Relaxed structures: ScGaAlN3

Films of ScGaAlN3 with (010) faces were cut to different thicknesses. Each has the bulk's composition, and bare surfaces. Indices refer to the conventional cell of the ordered crystal (Imm2). The in-plane lattice was held at the bulk's, and all atoms relaxed.

The (010) surface of ScGaAlN3 (Imm2), 4.3 Å film, relaxed in PBEsol (Quantum ESPRESSO):
12
Lattice="8.9474 0 0 0 3.0002 0 0 0 15.1709" pbc="T T F"
N 0.128 0 6.437
Sc 7.478 1.5 6.432
N 5.881 0 6.485
N 2.93 0 6.586
Ga 4.45 1.5 6.629
Al 1.501 1.5 6.662
Al 5.975 0 8.509
Ga 8.923 0 8.542
N 7.404 1.5 8.584
Sc 3.004 0 8.739
N 1.407 1.5 8.686
N 4.601 1.5 8.733

The (010) surface of ScGaAlN3 (Imm2), 6.5 Å film, relaxed in PBEsol (Quantum ESPRESSO):
18
Lattice="8.9474 0 0 0 3.0002 0 0 0 17.3418" pbc="T T F"
N 0.112 0 6.524
N 2.919 0 6.468
N 5.887 0 6.536
Sc 7.465 1.5 6.529
Al 1.502 1.5 6.632
Ga 4.454 1.5 6.556
Ga 0.018 0 8.671
Sc 3.036 0 8.671
Al 5.951 0 8.671
N 1.458 1.5 8.671
N 4.582 1.5 8.671
N 7.383 1.5 8.671
Al 1.502 1.5 10.71
N 0.112 0 10.817
N 5.887 0 10.806
Ga 4.454 1.5 10.786
Sc 7.465 1.5 10.813
N 2.919 0 10.874

The (010) surface of ScGaAlN3 (Imm2), 8.7 Å film, relaxed in PBEsol (Quantum ESPRESSO):
24
Lattice="8.9474 0 0 0 3.0002 0 0 0 19.5126" pbc="T T F"
N 0.121 0 6.508
N 2.922 0 6.51
N 5.873 0 6.539
Sc 7.46 1.5 6.498
Al 1.507 1.5 6.646
Ga 4.446 1.5 6.584
Ga 0.02 0 8.631
N 7.385 1.5 8.614
Sc 3.018 0 8.715
Al 5.955 0 8.651
N 1.447 1.5 8.7
N 4.583 1.5 8.717
N 0.109 0 10.796
N 5.92 0 10.812
Sc 7.492 1.5 10.798
N 2.912 0 10.898
Al 1.481 1.5 10.862
Ga 4.494 1.5 10.882
Al 5.981 0 12.867
Ga 8.92 0 12.929
Sc 2.986 0 13.015
N 1.4 1.5 12.974
N 4.594 1.5 13.005
N 7.396 1.5 13.003
